Relaxed structures: BiFeS3

Hydrostatic pressure was applied to BiFeS3. The atoms and the lattice relaxed at each pressure.

BiFeS3 (R3m), at 2 GPa, spin-polarized, relaxed in PBEsol (VASP):
{"group": "R3m", "cell": {"a": 6.424, "c": 7.982}, "sites": [["Bi", "3a", 0, 0, 0.5108], ["Fe", "3a", 0, 0, 0.9521], ["S", "9b", 0.0161, 0.5081, 0.4214]]}

BiFeS3 (R3m), at 4 GPa, spin-polarized, relaxed in PBEsol (VASP):
{"group": "R3m", "cell": {"a": 6.364, "c": 7.637}, "sites": [["Bi", "3a", 0, 0, 0.4927], ["Fe", "3a", 0, 0, 0.9652], ["S", "9b", 0.0241, 0.5121, 0.4231]]}

BiFeS3 (R3m), at 8 GPa, spin-polarized, relaxed in PBEsol (VASP):
{"group": "R3m", "cell": {"a": 6.313, "c": 7.346}, "sites": [["Bi", "3a", 0, 0, 0.4775], ["Fe", "3a", 0, 0, 0.9739], ["S", "9b", 0.0294, 0.5147, 0.4253]]}
